Relaxed structures: Hf2TiNbSi8

In Hf2TiNbSi8, one Hf atom in 8 was replaced by Sc or Ta. All runs used one cell of 48 atoms, in which the atoms and the lattice relaxed.

Hf2TiNbSi8 (C222), relaxed in r2SCAN:
{"group": "C222", "cell": {"a": 4.931, "b": 8.451, "c": 8.708}, "sites": [["Hf", "4k", 0.25, 0.25, 0.7499], ["Nb", "2b", 0, 0.5, 0], ["Si", "4g", 0, 0.1575, 0], ["Si", "4h", 0, 0.3439, 0.5], ["Si", "8l", 0.2474, 0.0924, 0.252], ["Ti", "2d", 0, 0, 0.5]]}

Hf2TiNbSi8 (C222), relaxed in PBEsol:
{"group": "C222", "cell": {"a": 4.906, "b": 8.386, "c": 8.69}, "sites": [["Hf", "4k", 0.25, 0.25, 0.7499], ["Nb", "2b", 0, 0.5, 0], ["Si", "4g", 0, 0.159, 0], ["Si", "4h", 0, 0.3419, 0.5], ["Si", "8l", 0.2474, 0.0908, 0.2522], ["Ti", "2d", 0, 0, 0.5]]}

Hf2TiNbSi8 (C222), relaxed in HSE06:
{"group": "C222", "cell": {"a": 4.929, "b": 8.45, "c": 8.682}, "sites": [["Hf", "4k", 0.25, 0.25, 0.7499], ["Nb", "2b", 0, 0.5, 0], ["Si", "4g", 0, 0.1587, 0], ["Si", "4h", 0, 0.3424, 0.5], ["Si", "8l", 0.2473, 0.091, 0.252], ["Ti", "2d", 0, 0, 0.5]]}

Sc substituting for Hf in Hf2TiNbSi8 (C222), 1 in 8, relaxed in r2SCAN:
{"group": "C2", "cell": {"a": 9.871, "b": 17.41, "c": 9.792, "beta": 120.26}, "sites": [["Hf", "2a", 0, 0.3751, 0], ["Hf", "2b", 0, 0.3749, 0.5], ["Hf", "2b", 0, 0.8752, 0.5], ["Hf", "4c", 0.2498, 0.1248, 0.4998], ["Hf", "4c", 0.2499, 0.1249, 0.9998], ["Nb", "4c", 0.0002, 0.25, 0.7501], ["Nb", "4c", 0.0005, 0.7499, 0.7499], ["Sc", "2a", 0, 0.8749, 0], ["Si", "4c", 0.0775, 0.9999, 0.4051], ["Si", "4c", 0.0782, 0.5, 0.9063], ["Si", "4c", 0.0782, 0.9998, 0.9095], ["Si", "4c", 0.0783, 0.4998, 0.4065], ["Si", "4c", 0.08, 0.124, 0.1577], ["Si", "4c", 0.0801, 0.6241, 0.6581], ["Si", "4c", 0.0802, 0.624, 0.1576], ["Si", "4c", 0.0804, 0.124, 0.6584], ["Si", "4c", 0.1688, 0.7501, 0.0899], ["Si", "4c", 0.1712, 0.2499, 0.0925], ["Si", "4c", 0.1714, 0.7501, 0.5923], ["Si", "4c", 0.1716, 0.25, 0.5929], ["Si", "4c", 0.172, 0.8763, 0.8422], ["Si", "4c", 0.1725, 0.3761, 0.3426], ["Si", "4c", 0.1727, 0.8759, 0.3431], ["Si", "4c", 0.1729, 0.3758, 0.8422], ["Ti", "4c", 0.2491, 0.5003, 0.7492], ["Ti", "4c", 0.25, 0, 0.7502]]}

Sc substituting for Hf in Hf2TiNbSi8 (C222), 1 in 8, relaxed in PBEsol:
{"group": "C2", "cell": {"a": 9.819, "b": 17.371, "c": 9.721, "beta": 120.33}, "sites": [["Hf", "2a", 0, 0.3752, 0], ["Hf", "2a", 0, 0.8749, 0], ["Hf", "2b", 0, 0.8751, 0.5], ["Hf", "4c", 0.2498, 0.6248, 0.9998], ["Hf", "4c", 0.2498, 0.6249, 0.4997], ["Nb", "4c", 0.0003, 0.75, 0.2502], ["Nb", "4c", 0.0004, 0.2499, 0.2499], ["Sc", "2b", 0, 0.3749, 0.5], ["Si", "4c", 0.0786, 0.4999, 0.9072], ["Si", "4c", 0.079, 0.4996, 0.4115], ["Si", "4c", 0.0793, 0, 0.4082], ["Si", "4c", 0.0793, 0.9998, 0.9085], ["Si", "4c", 0.0808, 0.6239, 0.6593], ["Si", "4c", 0.0809, 0.124, 0.1597], ["Si", "4c", 0.081, 0.124, 0.6592], ["Si", "4c", 0.0812, 0.6239, 0.16], ["Si", "4c", 0.1679, 0.2503, 0.5885], ["Si", "4c", 0.1705, 0.75, 0.591], ["Si", "4c", 0.1707, 0.2502, 0.0908], ["Si", "4c", 0.1709, 0.75, 0.0915], ["Si", "4c", 0.171, 0.3764, 0.3406], ["Si", "4c", 0.1716, 0.3761, 0.8409], ["Si", "4c", 0.1717, 0.8762, 0.8409], ["Si", "4c", 0.1724, 0.8759, 0.3407], ["Ti", "4c", 0.2491, 0.0003, 0.2493], ["Ti", "4c", 0.25, 0.5, 0.2503]]}

Sc substituting for Hf in Hf2TiNbSi8 (C222), 1 in 8, relaxed in HSE06:
{"group": "C2", "cell": {"a": 9.861, "b": 17.362, "c": 9.786, "beta": 120.25}, "sites": [["Hf", "2a", 0, 0.3753, 0], ["Hf", "2a", 0, 0.8749, 0], ["Hf", "2b", 0, 0.8751, 0.5], ["Hf", "4c", 0.2498, 0.6247, 0.9998], ["Hf", "4c", 0.2498, 0.6249, 0.4997], ["Nb", "4c", 0.0003, 0.75, 0.2501], ["Nb", "4c", 0.0005, 0.2499, 0.2501], ["Sc", "2b", 0, 0.3748, 0.5], ["Si", "4c", 0.0783, 0.4999, 0.9068], ["Si", "4c", 0.0788, 0.4995, 0.4112], ["Si", "4c", 0.079, 0, 0.4077], ["Si", "4c", 0.0791, 0.9998, 0.9081], ["Si", "4c", 0.0806, 0.624, 0.6591], ["Si", "4c", 0.0809, 0.1241, 0.1597], ["Si", "4c", 0.0809, 0.124, 0.659], ["Si", "4c", 0.0812, 0.624, 0.16], ["Si", "4c", 0.168, 0.2503, 0.5887], ["Si", "4c", 0.1708, 0.75, 0.5914], ["Si", "4c", 0.1708, 0.2501, 0.0911], ["Si", "4c", 0.1709, 0.75, 0.0917], ["Si", "4c", 0.171, 0.3764, 0.3406], ["Si", "4c", 0.1717, 0.376, 0.841], ["Si", "4c", 0.1718, 0.8761, 0.8412], ["Si", "4c", 0.1725, 0.8758, 0.3407], ["Ti", "4c", 0.2491, 0.0003, 0.2493], ["Ti", "4c", 0.25, 0.5, 0.2502]]}

Ta substituting for Hf in Hf2TiNbSi8 (C222), 1 in 8, relaxed in r2SCAN:
{"group": "C2", "cell": {"a": 9.823, "b": 17.404, "c": 9.754, "beta": 120.21}, "sites": [["Hf", "2a", 0, 0.875, 0], ["Hf", "2b", 0, 0.3748, 0.5], ["Hf", "2b", 0, 0.8748, 0.5], ["Hf", "4c", 0.2498, 0.625, 0.9998], ["Hf", "4c", 0.25, 0.1249, 0.5001], ["Nb", "4c", 0.2495, 0.5, 0.2499], ["Nb", "4c", 0.2498, 0.4996, 0.7507], ["Si", "4c", 0.077, 0.626, 0.6567], ["Si", "4c", 0.077, 0.1261, 0.157], ["Si", "4c", 0.0772, 0.1261, 0.6574], ["Si", "4c", 0.0773, 0.4987, 0.9072], ["Si", "4c", 0.0773, 0.626, 0.157], ["Si", "4c", 0.0786, 0.5, 0.4068], ["Si", "4c", 0.0787, 0.9999, 0.4073], ["Si", "4c", 0.0793, 0.9999, 0.9074], ["Si", "4c", 0.1683, 0.3737, 0.8432], ["Si", "4c", 0.1686, 0.3741, 0.3396], ["Si", "4c", 0.1698, 0.874, 0.3423], ["Si", "4c", 0.1713, 0.2512, 0.0949], ["Si", "4c", 0.1723, 0.8744, 0.8434], ["Si", "4c", 0.1723, 0.2499, 0.5942], ["Si", "4c", 0.1729, 0.7499, 0.595], ["Si", "4c", 0.173, 0.7501, 0.0946], ["Ta", "2a", 0, 0.3748, 0], ["Ti", "4c", 0.0003, 0.2502, 0.2493], ["Ti", "4c", 0.0009, 0.7504, 0.7506]]}

Ta substituting for Hf in Hf2TiNbSi8 (C222), 1 in 8, relaxed in PBEsol:
{"group": "C2", "cell": {"a": 9.778, "b": 17.371, "c": 9.687, "beta": 120.29}, "sites": [["Hf", "2a", 0, 0.875, 0], ["Hf", "2b", 0, 0.3748, 0.5], ["Hf", "2b", 0, 0.8749, 0.5], ["Hf", "4c", 0.2499, 0.625, 0.9998], ["Hf", "4c", 0.25, 0.1249, 0.5001], ["Nb", "4c", 0.2495, 0.5, 0.2498], ["Nb", "4c", 0.2498, 0.4997, 0.7506], ["Si", "4c", 0.0778, 0.6261, 0.6583], ["Si", "4c", 0.078, 0.1262, 0.1587], ["Si", "4c", 0.078, 0.1262, 0.659], ["Si", "4c", 0.0781, 0.6261, 0.1587], ["Si", "4c", 0.0783, 0.4988, 0.9086], ["Si", "4c", 0.0793, 0.5, 0.4083], ["Si", "4c", 0.0794, 0, 0.4087], ["Si", "4c", 0.0798, 0.9999, 0.9087], ["Si", "4c", 0.1678, 0.3736, 0.8417], ["Si", "4c", 0.1679, 0.3739, 0.3382], ["Si", "4c", 0.1691, 0.8739, 0.3409], ["Si", "4c", 0.1706, 0.2512, 0.0928], ["Si", "4c", 0.1711, 0.8743, 0.8417], ["Si", "4c", 0.1713, 0.2499, 0.5922], ["Si", "4c", 0.1718, 0.7499, 0.5928], ["Si", "4c", 0.1719, 0.7501, 0.0926], ["Ta", "2a", 0, 0.3748, 0], ["Ti", "4c", 0.0002, 0.2501, 0.2494], ["Ti", "4c", 0.0007, 0.7503, 0.7504]]}

Ta substituting for Hf in Hf2TiNbSi8 (C222), 1 in 8, relaxed in HSE06:
{"group": "C2", "cell": {"a": 9.815, "b": 17.353, "c": 9.752, "beta": 120.19}, "sites": [["Hf", "2a", 0, 0.3748, 0], ["Hf", "2a", 0, 0.8749, 0], ["Hf", "2b", 0, 0.875, 0.5], ["Hf", "4c", 0.2499, 0.625, 0.4998], ["Hf", "4c", 0.2499, 0.1249, 0.0001], ["Nb", "4c", 0.2496, 0.5, 0.7499], ["Nb", "4c", 0.2497, 0.4996, 0.2507], ["Si", "4c", 0.0775, 0.626, 0.1579], ["Si", "4c", 0.0776, 0.1261, 0.6582], ["Si", "4c", 0.0778, 0.4987, 0.4082], ["Si", "4c", 0.0778, 0.1261, 0.1586], ["Si", "4c", 0.0779, 0.6261, 0.6583], ["Si", "4c", 0.0791, 0.5, 0.9078], ["Si", "4c", 0.0792, 0.9999, 0.9083], ["Si", "4c", 0.0798, 0.9999, 0.4084], ["Si", "4c", 0.1678, 0.3736, 0.3421], ["Si", "4c", 0.1679, 0.374, 0.8383], ["Si", "4c", 0.1691, 0.874, 0.8409], ["Si", "4c", 0.1708, 0.2513, 0.5937], ["Si", "4c", 0.1716, 0.8745, 0.3423], ["Si", "4c", 0.1717, 0.25, 0.093], ["Si", "4c", 0.1724, 0.7499, 0.0938], ["Si", "4c", 0.1724, 0.7501, 0.5933], ["Ta", "2b", 0, 0.3748, 0.5], ["Ti", "4c", 0.0003, 0.2502, 0.7493], ["Ti", "4c", 0.0009, 0.7504, 0.2505]]}
